Crystal record: NbTa2P3 (R32)

NbTa2P3 was derived from NbMo2P3 (R32; itself made from MoP by substitution) by replacing Mo by Ta.

How was it computed?
The DFT code relaxed the cell in PBEsol, with the DFT code's soft PAW datasets, plane waves to 420 eV, Gaussian smearing of 0.1 eV. A copy was also relaxed with the machine-learned potential PET-MAD-S 1.6.

Computing times, on virtual CPUs of a shared Intel Xeon (Granite Rapids) server
Method | k-points | One run
PBEsol | 9×9×9 | 57 s on 1 CPU
r2SCAN | 9×9×9 | 1.7 min on 1 CPU
PET-MAD-S 1.6 | n/a | under 1 s on 1 CPU
One run is the wall time to compute the 6-atom cell from scratch, at fixed geometry with those k-points, plus any analysis of its bands, orbitals and charges, which differs between methods.

The formation energy's elemental references include orthorhombic P. The plasma energy is the unscreened one, from the bands' slopes on the Fermi surface, which was sampled on a fine grid of its own, and not on the k-mesh. It is not the plasmon's energy, which is shifted by transitions between bands. Among metals that have been measured, Drude fits to optical data mostly come within 10% of such values for simple and noble metals. They are up to about 40% lower for transition metals and their compounds, and lower still for strongly correlated ones. The mean over directions is a root mean square. Spin-orbit coupling can matter with Ta: in tests on metals with 5d elements, it lowered the plasma energy by 5% typically and 17% at most. The product ρλ of resistivity and mean free path follows from the Fermi surface alone, which was sampled on a fine grid of its own, and not on the k-mesh. It assumes one mean free path λ for all electrons, and gives neither ρ nor λ by itself. The smaller it is, the less resistivity a thin film's or wire's surfaces add. As a guide to real films it is rough: among metals that have been measured, fits to resistivity against thickness match it for some, and are larger for most, at times tenfold. The mean over directions is a harmonic one. Spin-orbit coupling can matter with Ta: in tests on W and Pt, it raised ρλ by 10 to 25%.

Where are the atoms?
data_NbTa2P3
_symmetry_space_group_name_H-M 'R32'
_symmetry_Int_Tables_number 155
_cell_length_a 5.69
_cell_length_b 5.69
_cell_length_c 9.957
_cell_angle_alpha 90
_cell_angle_beta 90
_cell_angle_gamma 120
loop_
_atom_site_label
_atom_site_fract_x
_atom_site_fract_y
_atom_site_fract_z
P1 0 0.6669 0.5
Nb1 0 0 0
Ta1 0 0 0.3333

What is known of its stability?
At 0 K, PBEsol finds no imaginary vibration in a supercell of 162 atoms.

What does the calculation predict?
Property | Method and value
Formation energy (eV/atom) | PBEsol gives −1.052, PET-MAD-S 1.6 gives −1.046
Volume per atom (Å³) | PBEsol gives 15.51, PET-MAD-S 1.6 gives 15.83
Drude plasma energy (mean over directions), in eV | PBEsol gives 2.04
Resistivity times mean free path, ρλ (mean over directions), in 10⁻¹⁶ Ω m² | PBEsol gives 50.9

It has no band gap in PBEsol, and the states at the Fermi level are mainly Ta d and Nb d.